Relaxed structures: SiSn

Hydrostatic pressure was applied to SiSn. The atoms and the lattice relaxed at each pressure.

SiSn (I-4m2), unstable to distortion according to a learned potential, relaxed in LDA (SIESTA):
{"group": "I-4m2", "cell": {"a": 5.298, "c": 2.997}, "sites": [["Si", "2c", 0, 0.5, 0.25], ["Sn", "2a", 0, 0, 0]]}

SiSn (I-4m2), at 2 GPa, relaxed in r2SCAN (VASP):
{"group": "I-4m2", "cell": {"a": 5.28, "c": 3.013}, "sites": [["Si", "2c", 0, 0.5, 0.25], ["Sn", "2a", 0, 0, 0]]}

SiSn (I-4m2), at 2 GPa, relaxed in PBEsol (GPAW):
{"group": "I-4m2", "cell": {"a": 5.25, "c": 2.97}, "sites": [["Si", "2c", 0, 0.5, 0.25], ["Sn", "2a", 0, 0, 0]]}

SiSn (I-4m2), at 2 GPa, relaxed in LDA (SIESTA):
{"group": "I-4m2", "cell": {"a": 5.257, "c": 2.966}, "sites": [["Si", "2c", 0, 0.5, 0.25], ["Sn", "2a", 0, 0, 0]]}

SiSn (I-4m2), at 4 GPa, relaxed in r2SCAN (VASP):
{"group": "I-4m2", "cell": {"a": 5.245, "c": 2.982}, "sites": [["Si", "2c", 0, 0.5, 0.25], ["Sn", "2a", 0, 0, 0]]}

SiSn (I-4m2), at 4 GPa, relaxed in PBEsol (GPAW):
{"group": "I-4m2", "cell": {"a": 5.215, "c": 2.943}, "sites": [["Si", "2c", 0, 0.5, 0.25], ["Sn", "2a", 0, 0, 0]]}

SiSn (I-4m2), at 4 GPa, relaxed in LDA (SIESTA):
{"group": "I-4m2", "cell": {"a": 5.22, "c": 2.939}, "sites": [["Si", "2c", 0, 0.5, 0.25], ["Sn", "2a", 0, 0, 0]]}

SiSn (I-4m2), at 6 GPa, relaxed in r2SCAN (VASP):
{"group": "I-4m2", "cell": {"a": 5.212, "c": 2.955}, "sites": [["Si", "2c", 0, 0.5, 0.25], ["Sn", "2a", 0, 0, 0]]}

SiSn (I-4m2), at 6 GPa, relaxed in LDA (SIESTA):
{"group": "I-4m2", "cell": {"a": 5.187, "c": 2.914}, "sites": [["Si", "2c", 0, 0.5, 0.25], ["Sn", "2a", 0, 0, 0]]}
